Relaxed structures: Sr2FeCoO6

In Sr2FeCoO6, every Fe atom was replaced by Cr, Mn or Cu. Each began in the structure of Sr2FeCoO6, and the atoms and the lattice relaxed within its symmetry.

Sr2FeCoO6 (P4/mmm), spin-polarized, relaxed in PBEsol (VASP):
{"group": "P4/mmm", "cell": {"a": 3.774, "c": 7.605}, "sites": [["Co", "1b", 0, 0, 0.5], ["Fe", "1a", 0, 0, 0], ["O", "2e", 0, 0.5, 0.5], ["O", "2f", 0, 0.5, 0], ["O", "2g", 0, 0, 0.2463], ["Sr", "2h", 0.5, 0.5, 0.2505]]}

Sr2CrCoO6 (P4/mmm), spin-polarized, unstable to distortion according to a learned potential, relaxed in PBEsol (VASP):
{"group": "P4/mmm", "cell": {"a": 3.735, "c": 7.77}, "sites": [["Co", "1b", 0, 0, 0.5], ["Cr", "1a", 0, 0, 0], ["O", "2e", 0, 0.5, 0.5], ["O", "2f", 0, 0.5, 0], ["O", "2g", 0, 0, 0.2421], ["Sr", "2h", 0.5, 0.5, 0.2592]]}

Sr2MnCoO6 (P4/mmm), spin-polarized, unstable to distortion according to a learned potential, relaxed in PBEsol (VASP):
{"group": "P4/mmm", "cell": {"a": 3.753, "c": 7.666}, "sites": [["Co", "1b", 0, 0, 0.5], ["Mn", "1a", 0, 0, 0], ["O", "2e", 0, 0.5, 0.5], ["O", "2f", 0, 0.5, 0], ["O", "2g", 0, 0, 0.2464], ["Sr", "2h", 0.5, 0.5, 0.2508]]}

Sr2CuCoO6 (P4/mmm), spin-polarized, relaxed in PBEsol (VASP):
{"group": "P4/mmm", "cell": {"a": 3.812, "c": 7.597}, "sites": [["Co", "1b", 0, 0, 0.5], ["Cu", "1a", 0, 0, 0], ["O", "2e", 0, 0.5, 0.5], ["O", "2f", 0, 0.5, 0], ["O", "2g", 0, 0, 0.2601], ["Sr", "2h", 0.5, 0.5, 0.2442]]}
